Relaxed structures: HgZnS2

The amount of I in HgZnS2 was varied, by putting it in place of one S atom (site 2 of 4) in cells of 24 and 12 atoms. In each cell the atoms and the lattice relaxed.

I substituting for S (site 2 of 4) in HgZnS2 (P2), 8.33% I, relaxed in r2SCAN (VASP):
24
Lattice="0 -7.7847 0 7.024 -3.8923 -0.1048 -0.1373 3.8923 9.3034" pbc="T T T"
S 3.55 -7.456 -0.014
I 0 -6.066 0
S 0 -2.151 0
Hg 5.073 -5.102 1.448
Zn 1.647 -2.959 1.46
Hg 4.608 -9.052 1.666
Zn 2.042 -6.81 1.722
S 1.938 -4.797 2.888
S 1.901 -1.011 2.907
S 5.263 -6.973 3.343
S 5.237 -3.116 3.262
Hg 6.941 -9.023 4.467
Zn 3.443 -7.693 4.599
Zn 3.443 -3.832 4.599
Hg -0.054 -1.238 4.731
S 1.649 -3.116 5.937
S 1.623 0.812 5.855
S 4.949 -4.797 6.311
S 4.986 -1.011 6.291
Zn 4.844 -6.81 7.477
Hg 2.278 -1.268 7.533
Zn 5.24 -2.959 7.738
Hg 1.814 -5.102 7.751
S 3.337 0.329 9.213

I substituting for S (site 2 of 4) in HgZnS2 (P2), 8.33% I, relaxed in PBEsol (VASP):
24
Lattice="0 -7.7162 0 6.945 -3.8581 -0.1152 -0.1512 3.8581 9.1935" pbc="T T T"
S 3.494 -7.388 -0.055
I 0 -5.953 0
S 0 -2.065 0
Hg 4.961 -5.075 1.435
Zn 1.602 -2.934 1.441
Hg 4.539 -8.997 1.634
Zn 2.012 -6.753 1.682
S 1.911 -4.757 2.854
S 1.886 -1 2.89
S 5.216 -3.105 3.238
S 5.209 -6.917 3.266
Hg 6.868 -8.953 4.417
Zn 3.397 -7.623 4.539
Zn 3.397 -3.778 4.539
Hg -0.074 -1.236 4.662
S 1.577 -3.105 5.84
S 1.585 0.8 5.812
S 4.883 -4.757 6.224
S 4.908 -1 6.188
Zn 4.782 -6.753 7.397
Hg 2.255 -1.281 7.444
Hg 1.832 -5.075 7.643
Zn 5.192 -2.934 7.637
S 3.299 0.328 9.133

I substituting for S (site 2 of 4) in HgZnS2 (P2), 16.7% I, relaxed in r2SCAN (VASP):
12
Lattice="0 -3.9185 0 -7.2644 0 0.1983 0.2575 0 -9.4114" pbc="T T T"
Zn -4.913 -2.955 -7.589
Hg -2.203 -1.265 -7.547
S -4.962 -0.969 -6.319
S -1.616 -3.13 -5.868
Hg 0.129 -1.143 -4.706
Zn -3.503 -3.86 -4.607
S -5.391 -3.13 -3.345
S -2.045 -0.969 -2.894
Hg -4.804 -1.265 -1.667
Zn -2.094 -2.955 -1.624
I 0 -2.181 0
S -3.632 -3.607 0.099

I substituting for S (site 2 of 4) in HgZnS2 (P2), 16.7% I, relaxed in PBEsol (VASP):
12
Lattice="0 -3.8639 0 -7.1314 0 0.2054 0.2635 0 -9.3568" pbc="T T T"
Zn -4.822 -2.883 -7.533
Hg -2.16 -1.287 -7.538
S -4.898 -0.935 -6.257
S -1.547 -3.126 -5.828
Hg 0.132 -1.213 -4.678
Zn -3.434 -3.816 -4.576
S -5.321 -3.126 -3.323
S -1.97 -0.935 -2.895
Zn -2.046 -2.883 -1.618
Hg -4.708 -1.287 -1.613
I 0 -2.052 0
S -3.566 -3.505 0.103
